Crystal record: PbGeSTe (R3m)

PbGeSTe was modelled from SnGeSTe (R3m; itself made from GeTe by substitution) by replacing Sn by Pb.

How was it computed?
Structure relaxed by PBEsol in the program VASP. Also run on that structure: the hybrid HSE06@PBE (GPAW) and rSCAN (VASP). Relaxed separately: the machine-learned potential PET-OMat-S.

Computing times, on virtual CPUs of a shared server
Method | k-points | One run
PBEsol (VASP) | 11×11×11 | not given
rSCAN (VASP) | 11×11×11 | not given
HSE06@PBE (GPAW) | 6×6×6 | 18 min on 2 CPUs
PET-OMat-S | n/a | under 1 s on 1 CPU
One run is the wall time to compute the 4-atom cell from scratch, at fixed geometry with those k-points, plus any analysis of its bands, orbitals and charges, which differs between methods.

Spin-orbit coupling is left out of the properties listed below, though the crystal holds Pb and Te. The formation energy's elemental references include the S8 molecule.

Where are the atoms?
data_PbGeSTe
_symmetry_space_group_name_H-M 'R3m'
_symmetry_Int_Tables_number 160
_cell_length_a 4.157
_cell_length_b 4.157
_cell_length_c 20.843
_cell_angle_alpha 90
_cell_angle_beta 90
_cell_angle_gamma 120
loop_
_atom_site_label
_atom_site_fract_x
_atom_site_fract_y
_atom_site_fract_z
S1 0 0 0.748
Ge1 0 0 0.4904
Pb1 0 0 0.009
Te1 0 0 0.2316

Ge has 3 S at 2.87 and 3 Te at 2.86 Å.

What does the calculation predict?
Property | Method and value
Band gap (eV) | PBEsol gives 0.41, HSE06@PBE gives 0.73, rSCAN gives 0.67
Formation energy (eV/atom) | PBEsol gives −0.286, PET-OMat-S gives −0.288
Volume per atom (Å³) | PBEsol gives 25.99, PET-OMat-S gives 28.18
Bulk modulus (GPa) | PET-OMat-S gives 30
Harmonic-mean electron mass (m_e) | PBEsol gives 0.142, rSCAN gives 0.158
Harmonic-mean hole mass (m_e) | PBEsol gives 0.12

In PBEsol the gap is direct; the valence edge is mainly S p, Te p and Ge s.

What is known of its stability?
At 0 K, PET-OMat-S finds no imaginary vibration in a supercell of 16 atoms.